Relaxed structures: TaTiCN

In TaTiCN, one Ti atom in 8 was replaced by Zr, Sb or Hf. All runs used one cell of 32 atoms, in which the atoms and the lattice relaxed.

Zr substituting for Ti in TaTiCN (P4/mmm), 1 in 8, relaxed in PBE (VASP):
{"group": "I4/mmm", "cell": {"a": 8.794, "c": 8.796}, "sites": [["C", "8i", 0, 0.2563, 0], ["C", "8j", 0, 0.2493, 0.5], ["N", "4d", 0, 0.5, 0.25], ["N", "4e", 0, 0, 0.256], ["N", "8f", 0.25, 0.25, 0.25], ["Ta", "16n", 0, 0.2545, 0.2514], ["Ti", "2b", 0, 0, 0.5], ["Ti", "4c", 0, 0.5, 0], ["Ti", "8h", 0.2479, 0.2479, 0.5], ["Zr", "2a", 0, 0, 0]]}

Sb substituting for Ti in TaTiCN (P4/mmm), 1 in 8, relaxed in PBE (VASP):
{"group": "I4/mmm", "cell": {"a": 8.825, "c": 8.83}, "sites": [["C", "8i", 0, 0.2533, 0], ["C", "8j", 0, 0.2485, 0.5], ["N", "4d", 0, 0.5, 0.25], ["N", "4e", 0, 0, 0.2532], ["N", "8f", 0.25, 0.25, 0.25], ["Sb", "2a", 0, 0, 0], ["Ta", "16n", 0, 0.2589, 0.2557], ["Ti", "2b", 0, 0, 0.5], ["Ti", "4c", 0, 0.5, 0], ["Ti", "8h", 0.2433, 0.2433, 0.5]]}

Hf substituting for Ti in TaTiCN (P4/mmm), 1 in 8, relaxed in PBE (VASP):
{"group": "I4/mmm", "cell": {"a": 8.788, "c": 8.788}, "sites": [["C", "8i", 0, 0.2545, 0], ["C", "8j", 0, 0.2492, 0.5], ["Hf", "2a", 0, 0, 0], ["N", "4d", 0, 0.5, 0.25], ["N", "4e", 0, 0, 0.2536], ["N", "8f", 0.25, 0.25, 0.25], ["Ta", "16n", 0, 0.2549, 0.2516], ["Ti", "2b", 0, 0, 0.5], ["Ti", "4c", 0, 0.5, 0], ["Ti", "8h", 0.248, 0.248, 0.5]]}
